Relaxed structures: ZrCl4

Biaxial strain was applied to ZrCl4 in the (001) plane. Positive strain is tensile. The atoms and the rest of the lattice relaxed, so that the only stress is the imposed one.

ZrCl4 (P2/c), -1.2% biaxial strain in the (001) plane, relaxed in PBE+D3(BJ) (VASP):
{"group": "P2/c", "cell": {"a": 6.249, "b": 7.318, "c": 6.22, "beta": 107.87}, "sites": [["Cl", "4g", 0.2314, 0.11, 0.9928], ["Cl", "4g", 0.2577, 0.3688, 0.4805], ["Zr", "2e", 0, 0.1674, 0.25]]}

ZrCl4 (P2/c), -2.4% biaxial strain in the (001) plane, relaxed in PBE+D3(BJ) (VASP):
{"group": "P2/c", "cell": {"a": 6.174, "b": 7.229, "c": 6.231, "beta": 106.35}, "sites": [["Cl", "4g", 0.2322, 0.1116, 0.9864], ["Cl", "4g", 0.2581, 0.3713, 0.4747], ["Zr", "2e", 0, 0.1681, 0.25]]}

ZrCl4 (P2/c), -3.6% biaxial strain in the (001) plane, relaxed in PBE+D3(BJ) (VASP):
{"group": "P2/c", "cell": {"a": 6.101, "b": 7.14, "c": 6.249, "beta": 103.77}, "sites": [["Cl", "4g", 0.2319, 0.1132, 0.9759], ["Cl", "4g", 0.2577, 0.3741, 0.4631], ["Zr", "2e", 0, 0.1687, 0.25]]}

ZrCl4 (P2/c), -3.6% biaxial strain in the (001) plane, other dimensions held, relaxed in PBE+D3(BJ) (VASP):
{"group": "P2/c", "cell": {"a": 6.097, "b": 7.14, "c": 6.186, "beta": 108.04}, "sites": [["Cl", "4g", 0.2375, 0.1131, 0.9928], ["Cl", "4g", 0.2611, 0.3748, 0.4874], ["Zr", "2e", 0, 0.1697, 0.25]]}
